Relaxed structures from a DFT study of La on Al's site in AlF3 (R-3c)

They can include metastable forms and reference structures, such as a clean host or a free molecule. Learned potentials proposed many of the starting structures, and made any amorphous part.

A periodic cell (15 Al, 48 F and 1 La atoms, charge +1, net moment 1 μB), relaxed in DD-RSH-CAM:
64
Lattice="-4.884 -8.4593 0 -9.768 0 0 -4.884 -2.8198 -8.323" pbc="T T T"
La -5.238 -2.91 -8.104
F -10.94 -8.002 -7.413
F -6.943 -5.43 -7.401
F -12.149 -10.005 -7.252
F -14.52 -9.892 -7.286
F -15.944 -7.856 -7.27
F -13.454 -7.627 -7.27
F -11.074 -3.417 -7.317
F -11.794 -5.773 -7.151
F -8.573 -3.734 -7.196
F -9.088 -9.648 -7.114
F -8.571 -7.274 -7.107
F -13.511 -4.162 -7.103
Al -14.632 -8.458 -6.248
Al -9.677 -8.335 -6.179
Al -12.095 -4.318 -6.156
Al -7.509 -4.48 -6.025
F -10.877 -9.477 -5.358
F -5.882 -4.659 -5.402
F -12.472 -2.779 -5.317
F -15.784 -9.296 -5.22
F -13.33 -9.056 -5.205
F -14.8 -7.014 -5.247
F -10.265 -7.073 -5.132
F -8.431 -5.506 -5.107
F -10.718 -4.649 -5.131
F -7.541 -2.98 -5.143
F -8.451 -8.796 -4.987
F -13.132 -5.196 -4.99
Al -14.615 -5.66 -4.155
Al -12.172 -1.429 -4.171
Al -7.294 -1.421 -4.163
Al -9.874 -5.751 -4.05
F -6.433 -6.054 -3.429
F -11.033 -2.537 -3.37
F -11.917 -8.408 -3.237
F -6.138 -2.261 -3.157
F -8.856 -6.785 -3.058
F -9.336 -4.376 -3.101
F -4.704 -4.258 -3.125
F -8.597 -1.983 -3.119
F -3.689 -1.99 -3.113
F -7.015 -8.518 -3.031
F -13.665 -6.617 -3.023
F -11.248 -6.023 -3.038
Al -7.356 -6.973 -2.198
Al -9.755 -2.957 -2.181
Al -4.846 -2.831 -2.095
Al -12.25 -7.101 -2.048
F -5.882 -7.11 -1.339
F -10.343 -1.587 -1.349
F -7.67 -5.541 -1.17
F -10.876 -3.91 -1.156
F -13.187 -8.179 -1.097
F -10.789 -7.563 -1.113
F -6.007 -3.671 -1.081
F -3.525 -3.368 -1.041
F -4.987 -1.407 -1.048
F -8.247 -7.958 -0.892
F -12.533 -5.749 -0.899
F -8.477 -3.24 -0.94
Al -12.185 -4.253 -0.025
Al -7.291 -4.221 -0.016
Al -4.878 -0.008 -0.015

A periodic cell (15 Al, 48 F and 1 La atoms), relaxed in DD-RSH-CAM:
64
Lattice="-4.884 -8.4593 0 -9.768 0 0 -4.884 -2.8198 -8.323" pbc="T T T"
La -4.88 -2.817 -8.169
F -11.024 -8.112 -7.39
F -7.006 -5.497 -7.39
F -11.281 -3.324 -7.392
F -14.468 -9.902 -7.27
F -15.995 -7.907 -7.27
F -13.503 -7.582 -7.274
F -8.663 -7.244 -7.155
F -11.715 -5.802 -7.151
F -8.935 -3.879 -7.154
F -8.949 -9.55 -7.06
F -13.565 -4.393 -7.061
F -6.788 -2.985 -7.067
Al -14.654 -8.462 -6.256
Al -9.715 -8.316 -6.158
Al -12.114 -4.351 -6.159
Al -7.479 -4.259 -6.16
F -10.847 -9.475 -5.321
F -5.912 -4.661 -5.32
F -12.547 -2.79 -5.321
F -15.8 -9.332 -5.231
F -13.323 -9.021 -5.236
F -14.832 -7.03 -5.236
F -10.235 -6.989 -5.17
F -8.369 -5.37 -5.17
F -10.704 -4.563 -5.171
F -8.462 -8.741 -4.952
F -13.109 -5.22 -4.953
F -7.734 -2.959 -4.957
Al -12.206 -9.866 -4.171
Al -4.893 -5.64 -4.171
Al -12.209 -1.419 -4.169
Al -9.769 -5.641 -4.13
F -11.823 -8.331 -3.358
F -6.414 -6.079 -3.357
F -11.073 -2.517 -3.352
F -8.824 -6.716 -3.113
F -11.174 -5.923 -3.114
F -9.312 -4.284 -3.113
F -4.71 -4.243 -3.121
F -6.205 -2.267 -3.122
F -3.747 -1.96 -3.125
F -7.016 -8.523 -3.036
F -13.641 -6.588 -3.04
F -8.653 -1.816 -3.041
Al -12.138 -7.017 -2.159
Al -7.395 -7.006 -2.157
Al -9.774 -2.902 -2.156
Al -4.886 -2.823 -2.091
F -12.967 -8.222 -1.295
F -5.938 -7.122 -1.29
F -10.399 -1.582 -1.287
F -10.72 -7.46 -1.143
F -7.718 -5.554 -1.144
F -10.868 -3.91 -1.14
F -6 -3.733 -1.067
F -3.536 -3.334 -1.072
F -5.114 -1.399 -1.071
F -8.327 -7.992 -0.946
F -12.528 -5.717 -0.948
F -8.452 -3.216 -0.948
Al -7.303 -4.247 -0.004
Al -2.442 -4.205 -0.005
Al -4.911 -0.015 -0.005

A periodic cell (15 Al, 48 F and 1 La atoms, charge +2, net moment 2 μB), relaxed in DD-RSH-CAM:
64
Lattice="-4.884 -8.4593 0 -9.768 0 0 -4.884 -2.8198 -8.323" pbc="T T T"
Al -12.195 -7.059 -8.321
Al -9.793 -2.885 -8.284
F -6.84 -5.599 -7.514
F -10.98 -8.091 -7.42
F -11.247 -3.357 -7.427
F -15.926 -7.995 -7.314
F -13.463 -7.73 -7.326
F -8.824 -4.027 -7.272
F -14.364 -10.033 -7.157
F -11.974 -5.741 -7.184
F -13.713 -3.971 -7.172
F -8.567 -7.323 -7.127
F -9.087 -9.689 -7.003
F -6.777 -3.07 -6.666
Al -7.456 -4.6 -6.295
Al -14.617 -8.506 -6.242
Al -12.275 -4.238 -6.25
Al -9.675 -8.339 -6.134
F -10.875 -9.415 -5.258
F -14.812 -7.045 -5.265
F -10.84 -4.565 -5.257
F -12.527 -2.728 -5.333
F -15.762 -9.314 -5.18
F -10.314 -7 -5.228
F -8.473 -5.427 -5.218
F -6.094 -4.835 -5.212
F -13.272 -8.953 -5.138
F -13.261 -5.129 -5.061
F -8.012 -2.899 -4.994
F -8.431 -8.713 -4.913
Al -14.662 -5.685 -4.168
Al -9.949 -5.616 -4.215
Al -12.186 -1.443 -4.173
Al -12.125 -9.663 -4.037
F -11.029 -2.491 -3.335
F -11.701 -8.267 -3.186
F -9 -6.723 -3.164
F -6.372 -6.257 -3.245
F -9.32 -4.281 -3.246
F -6.192 -2.285 -3.18
F -11.263 -5.874 -3.101
F -4.783 -4.284 -3.109
F -3.71 -2.002 -3.131
F -8.578 -1.857 -3.064
F -13.629 -6.604 -3.027
F -6.991 -8.54 -2.913
Al -7.614 -7.025 -2.297
Al -9.759 -2.958 -2.177
Al -12.111 -7.004 -2.052
Al -4.862 -2.833 -2.099
F -13.086 -8.128 -1.182
F -7.479 -5.702 -1.159
F -10.867 -3.979 -1.228
F -10.277 -1.638 -1.23
F -5.034 -1.336 -1.153
F -10.649 -7.43 -1.071
F -5.068 -5.915 -1.122
F -3.542 -3.398 -1.054
F -6.029 -3.614 -1.025
F -8.469 -3.385 -1.028
F -8.115 -7.973 -0.881
F -12.5 -5.76 -0.902
La -5.282 -8.258 -0.036
Al -12.153 -4.291 -0.047

A periodic cell (16 Al and 48 F atoms), relaxed in HSE06:
64
Lattice="-4.884 -8.4593 0 -9.768 0 0 -4.884 -2.8198 -8.323" pbc="T T T"
Al -9.76 -11.261 -8.322
F -14.255 -9.845 -7.293
F -9.351 -9.847 -7.286
F -16.074 -8.075 -7.271
F -11.19 -8.088 -7.274
F -13.63 -7.384 -7.287
F -8.748 -7.383 -7.285
F -11.798 -5.623 -7.285
F -6.921 -5.614 -7.298
F -13.631 -3.861 -7.279
F -8.747 -3.845 -7.264
F -11.19 -3.153 -7.289
F -6.304 -3.149 -7.283
Al -14.645 -8.44 -6.244
Al -9.758 -8.443 -6.242
Al -12.201 -4.212 -6.244
Al -7.317 -4.216 -6.243
F -15.661 -9.498 -5.203
F -10.777 -9.511 -5.202
F -13.213 -8.808 -5.222
F -8.334 -8.797 -5.206
F -15.034 -7.038 -5.192
F -10.172 -7.038 -5.194
F -13.211 -5.267 -5.195
F -8.333 -5.281 -5.206
F -10.771 -4.567 -5.211
F -5.889 -4.575 -5.214
F -12.601 -2.802 -5.201
F -7.72 -2.818 -5.187
Al -12.203 -9.851 -4.165
Al -7.317 -9.85 -4.16
Al -9.762 -5.624 -4.161
Al -4.875 -5.622 -4.162
F -11.802 -8.43 -3.143
F -6.911 -8.441 -3.121
F -13.632 -6.665 -3.104
F -8.749 -6.681 -3.114
F -11.189 -5.962 -3.12
F -6.309 -5.976 -3.128
F -9.347 -4.211 -3.128
F -4.486 -4.206 -3.13
F -11.183 -2.45 -3.121
F -6.308 -2.438 -3.103
F -8.745 -1.736 -3.125
F -3.858 -1.748 -3.123
Al -12.2 -7.031 -2.084
Al -7.321 -7.034 -2.081
Al -9.756 -2.8 -2.084
Al -4.876 -2.802 -2.08
F -10.772 -7.4 -1.058
F -3.446 -3.173 -1.058
F -13.214 -8.091 -1.039
F -8.327 -8.089 -1.031
F -5.888 -7.381 -1.045
F -12.593 -5.631 -1.025
F -7.72 -5.619 -1.044
F -10.768 -3.862 -1.043
F -5.888 -3.861 -1.033
F -8.33 -3.154 -1.048
F -10.165 -1.391 -1.04
F -5.267 -1.402 -1.028
Al -9.758 -8.443 -0.001
Al -7.319 -4.212 0
Al -2.432 -4.211 -0.001

A periodic cell (16 Al and 48 F atoms), relaxed in DD-RSH-CAM:
64
Lattice="-4.884 -8.4593 0 -9.768 0 0 -4.884 -2.8198 -8.323" pbc="T T T"
Al -12.227 -7.054 -8.32
Al -7.342 -7.052 -8.319
Al -9.784 -2.824 -8.316
Al -4.901 -2.824 -8.317
F -14.404 -9.885 -7.259
F -9.508 -9.873 -7.275
F -16.023 -7.998 -7.285
F -11.138 -8 -7.287
F -13.582 -7.54 -7.288
F -8.697 -7.526 -7.28
F -11.962 -5.655 -7.264
F -7.06 -5.645 -7.282
F -13.586 -3.771 -7.279
F -8.698 -3.768 -7.279
F -11.142 -3.309 -7.289
F -6.26 -3.286 -7.276
Al -14.669 -8.461 -6.237
Al -9.783 -8.464 -6.239
Al -12.227 -4.234 -6.237
Al -7.34 -4.228 -6.237
F -15.755 -9.386 -5.187
F -10.874 -9.401 -5.2
F -13.314 -8.929 -5.192
F -8.431 -8.93 -5.192
F -10.058 -7.053 -5.203
F -14.935 -7.04 -5.213
F -13.31 -5.16 -5.186
F -8.424 -5.171 -5.198
F -10.868 -4.701 -5.195
F -5.985 -4.696 -5.193
F -12.487 -2.814 -5.211
F -7.62 -2.816 -5.198
Al -9.782 -5.644 -4.157
Al -4.901 -5.642 -4.157
Al -7.343 -1.413 -4.156
Al -2.46 -1.413 -4.158
F -11.953 -8.467 -3.112
F -7.082 -8.471 -3.103
F -13.584 -6.589 -3.118
F -8.699 -6.585 -3.115
F -11.142 -6.117 -3.117
F -6.256 -6.129 -3.126
F -9.509 -4.233 -3.115
F -4.636 -4.245 -3.101
F -11.137 -2.352 -3.122
F -6.257 -2.357 -3.122
F -8.697 -1.885 -3.11
F -3.814 -1.899 -3.126
Al -12.228 -7.054 -2.073
Al -7.338 -7.054 -2.072
Al -9.788 -2.822 -2.073
Al -4.901 -2.824 -2.077
F -7.604 -5.632 -1.05
F -5.163 -1.403 -1.051
F -13.313 -7.993 -1.037
F -8.425 -7.976 -1.02
F -10.871 -7.519 -1.03
F -5.984 -7.518 -1.034
F -12.504 -5.642 -1.039
F -10.871 -3.766 -1.038
F -5.987 -3.75 -1.029
F -8.43 -3.287 -1.029
F -3.545 -3.291 -1.034
F -10.064 -1.411 -1.037

A periodic cell (15 Al, 48 F and 1 La atoms, charge +2, net moment 2 μB), relaxed in HSE06:
64
Lattice="-4.884 -8.4593 0 -9.768 0 0 -4.884 -2.8198 -8.323" pbc="T T T"
Al -12.174 -7.061 -8.3
Al -9.805 -2.855 -8.298
F -13.578 -7.575 -7.351
F -6.801 -5.569 -7.425
F -11.293 -3.214 -7.394
F -11.083 -8.17 -7.315
F -16.054 -8.115 -7.288
F -8.857 -4.05 -7.257
F -14.262 -9.992 -7.195
F -8.669 -7.254 -7.176
F -11.871 -5.686 -7.224
F -13.773 -3.988 -7.193
F -9.013 -9.693 -7.022
F -6.826 -2.907 -6.694
Al -12.287 -4.214 -6.264
Al -14.631 -8.5 -6.246
Al -7.48 -4.53 -6.214
Al -9.674 -8.348 -6.126
F -14.989 -7.047 -5.273
F -10.796 -4.488 -5.266
F -12.644 -2.747 -5.28
F -15.667 -9.456 -5.151
F -10.749 -9.519 -5.211
F -13.188 -8.852 -5.193
F -10.386 -7.006 -5.222
F -8.428 -5.511 -5.178
F -6.033 -4.682 -5.193
F -13.217 -5.245 -5.121
F -7.908 -2.89 -5.112
F -8.317 -8.614 -4.952
Al -14.652 -5.685 -4.176
Al -9.964 -5.619 -4.217
Al -12.18 -1.444 -4.159
Al -12.128 -9.751 -4.093
F -11.139 -2.6 -3.265
F -11.62 -8.358 -3.188
F -6.404 -6.151 -3.22
F -9.27 -4.324 -3.21
F -6.275 -2.435 -3.16
F -13.638 -6.769 -3.134
F -9.062 -6.803 -3.139
F -11.328 -5.832 -3.12
F -4.595 -4.283 -3.114
F -8.681 -1.831 -3.146
F -3.799 -1.821 -3.119
F -6.851 -8.512 -2.905
Al -7.619 -7.038 -2.306
Al -9.762 -2.98 -2.162
Al -12.132 -7.052 -2.114
Al -4.863 -2.825 -2.098
F -13.037 -8.228 -1.187
F -10.327 -1.657 -1.191
F -10.662 -7.327 -1.068
F -4.924 -5.902 -1.064
F -7.469 -5.776 -1.079
F -10.803 -4.074 -1.149
F -8.383 -3.326 -1.069
F -3.445 -3.254 -1.07
F -5.188 -1.337 -1.133
F -12.669 -5.747 -0.963
F -5.94 -3.725 -1.002
F -8.15 -8.073 -0.916
La -5.243 -8.203 -0.11
Al -12.174 -4.257 -0.016

A periodic cell (15 Al, 48 F and 1 La atoms, charge +1, net moment 1 μB), relaxed in HSE06:
64
Lattice="-4.884 -8.4593 0 -9.768 0 0 -4.884 -2.8198 -8.323" pbc="T T T"
La -5.277 -2.898 -8.041
F -11.046 -8.156 -7.361
F -6.848 -5.478 -7.351
F -14.382 -9.89 -7.281
F -12.015 -9.836 -7.307
F -13.557 -7.47 -7.292
F -8.579 -3.81 -7.252
F -11.114 -3.316 -7.297
F -16.067 -8.013 -7.242
F -8.698 -7.203 -7.167
F -11.659 -5.786 -7.206
F -13.517 -4.267 -7.183
F -9.017 -9.656 -7.113
Al -14.634 -8.461 -6.244
Al -12.095 -4.33 -6.185
Al -9.637 -8.362 -6.13
Al -7.5 -4.479 -6.022
F -5.84 -4.539 -5.377
F -14.981 -7.013 -5.253
F -12.597 -2.808 -5.302
F -15.664 -9.471 -5.194
F -10.706 -9.545 -5.204
F -13.217 -8.877 -5.209
F -10.679 -4.588 -5.15
F -7.63 -2.92 -5.211
F -10.332 -7.076 -5.143
F -8.397 -5.561 -5.108
F -13.098 -5.326 -5.055
F -8.294 -8.669 -5.028
Al -14.611 -5.666 -4.16
Al -12.166 -1.44 -4.164
Al -7.289 -1.413 -4.155
Al -9.885 -5.741 -4.044
F -6.452 -5.938 -3.377
F -11.158 -2.649 -3.304
F -11.803 -8.447 -3.158
F -8.724 -1.868 -3.181
F -6.883 -8.503 -3.064
F -8.885 -6.839 -3.067
F -13.703 -6.739 -3.066
F -9.273 -4.355 -3.108
F -4.524 -4.255 -3.139
F -6.273 -2.449 -3.12
F -3.81 -1.829 -3.14
F -11.299 -5.959 -3.042
Al -7.352 -6.988 -2.191
Al -9.777 -2.933 -2.172
Al -4.852 -2.836 -2.096
Al -12.269 -7.105 -2.029
F -5.852 -7.061 -1.309
F -10.435 -1.587 -1.295
F -7.782 -5.556 -1.154
F -13.172 -8.231 -1.053
F -10.77 -7.438 -1.067
F -10.783 -3.999 -1.089
F -5.902 -3.86 -1.066
F -3.428 -3.215 -1.063
F -8.24 -8.081 -0.98
F -8.383 -3.123 -1.018
F -5.176 -1.422 -1.045
F -12.674 -5.707 -0.945
Al -7.331 -4.204 -0.058
Al -9.754 -8.462 -0.028
Al -12.2 -4.253 -0.024

A periodic cell (15 Al, 48 F and 1 La atoms, charge +2), relaxed in DD-RSH-CAM:
64
Lattice="-4.884 -8.4593 0 -9.768 0 0 -4.884 -2.8198 -8.323" pbc="T T T"
Al -12.22 -7.026 -8.272
Al -9.748 -2.814 -8.282
Al -7.393 -7.097 -8.217
La -9.484 -10.822 -7.97
F -14.476 -9.843 -7.264
F -11.031 -8.147 -7.26
F -7.173 -5.613 -7.281
F -11.24 -3.297 -7.336
F -13.549 -7.526 -7.234
F -8.784 -7.501 -7.201
F -16.087 -7.941 -7.1
F -11.734 -5.798 -7.071
F -13.545 -4.202 -7.072
F -8.813 -3.742 -7.087
F -6.477 -3.123 -7.053
Al -14.654 -8.464 -6.198
Al -12.118 -4.327 -6.121
Al -7.395 -4.252 -6.139
Al -9.829 -8.078 -5.983
F -10.671 -9.507 -5.381
F -13.192 -9.023 -5.284
F -8.449 -8.879 -5.286
F -5.917 -4.748 -5.268
F -12.558 -2.763 -5.267
F -15.736 -9.425 -5.135
F -14.789 -7.1 -5.096
F -8.396 -5.217 -5.065
F -10.737 -4.458 -5.071
F -10.242 -6.838 -4.979
F -13.133 -5.205 -4.957
F -7.61 -2.872 -4.935
Al -11.994 -9.802 -4.294
Al -4.879 -5.631 -4.112
Al -2.462 -1.423 -4.125
Al -9.757 -5.411 -3.973
F -11.757 -8.276 -3.432
F -7.204 -8.426 -3.153
F -6.356 -6.077 -3.23
F -3.849 -1.9 -3.151
F -14.41 -8.851 -3.105
F -4.757 -4.18 -3.115
F -8.816 -6.507 -2.994
F -11.159 -5.787 -2.961
F -9.371 -4.007 -2.99
F -11.169 -2.382 -3.02
F -6.303 -2.179 -3.011
F -8.811 -1.505 -3.032
F -13.569 -6.5 -2.945
Al -12.076 -7.014 -2.13
Al -7.395 -6.989 -2.09
Al -4.898 -2.811 -2.031
Al -9.967 -2.883 -1.782
F -12.899 -8.286 -1.302
F -5.932 -7.318 -1.25
F -10.692 -7.481 -1.138
F -3.532 -3.436 -1.061
F -7.629 -5.562 -1.022
F -6.001 -3.715 -0.979
F -5.049 -1.419 -0.976
F -8.319 -7.97 -0.918
F -10.905 -4.003 -0.933
F -8.458 -3.185 -0.904
F -10.201 -1.459 -0.915
F -12.587 -5.879 -0.74

A periodic cell (15 Al, 48 F and 1 La atoms, charge +1, net moment 1 μB), relaxed in DD-RSH-CAM:
64
Lattice="-4.884 -8.4593 0 -9.768 0 0 -4.884 -2.8198 -8.323" pbc="T T T"
La -5.154 -2.778 -8.121
F -6.831 -5.538 -7.54
F -10.981 -8.09 -7.408
F -11.179 -3.352 -7.371
F -15.95 -7.965 -7.33
F -13.474 -7.627 -7.288
F -8.847 -4.058 -7.278
F -14.355 -9.985 -7.197
F -11.774 -5.786 -7.165
F -9.005 -9.579 -7.083
F -8.581 -7.216 -7.135
F -13.546 -4.205 -7.143
F -6.904 -2.983 -6.611
Al -14.62 -8.487 -6.268
Al -7.479 -4.578 -6.29
Al -9.673 -8.295 -6.173
Al -12.13 -4.313 -6.188
F -10.854 -9.416 -5.274
F -14.827 -7.048 -5.267
F -5.988 -4.761 -5.347
F -12.507 -2.768 -5.328
F -15.758 -9.332 -5.23
F -13.262 -8.961 -5.174
F -10.257 -7.005 -5.159
F -8.406 -5.435 -5.173
F -10.738 -4.594 -5.164
F -8.428 -8.727 -4.979
F -13.17 -5.197 -5.022
F -8.009 -2.935 -4.95
Al -14.656 -5.676 -4.177
Al -12.185 -1.418 -4.184
Al -12.126 -9.651 -4.059
Al -9.838 -5.663 -4.096
F -6.443 -6.095 -3.413
F -11.029 -2.498 -3.356
F -11.728 -8.261 -3.192
F -9.278 -4.262 -3.174
F -6.206 -2.29 -3.204
F -3.734 -1.981 -3.158
F -8.866 -6.727 -3.086
F -13.625 -6.606 -3.06
F -4.732 -4.264 -3.139
F -8.585 -1.82 -3.076
F -7.027 -8.53 -3.027
F -11.207 -5.9 -3.039
Al -7.393 -6.989 -2.192
Al -9.752 -2.905 -2.163
Al -4.87 -2.83 -2.121
Al -12.186 -6.992 -2.04
F -5.897 -7.064 -1.364
F -10.339 -1.577 -1.28
F -13.083 -8.149 -1.159
F -7.701 -5.551 -1.164
F -10.856 -3.955 -1.217
F -5.104 -1.359 -1.157
F -5.996 -3.695 -1.079
F -3.525 -3.329 -1.074
F -10.732 -7.414 -1.044
F -8.455 -3.231 -0.966
F -8.25 -8 -0.897
F -12.61 -5.706 -0.924
Al -12.171 -4.257 -0.068
Al -7.295 -4.239 -0.02
Al -4.885 -0.034 -0.012
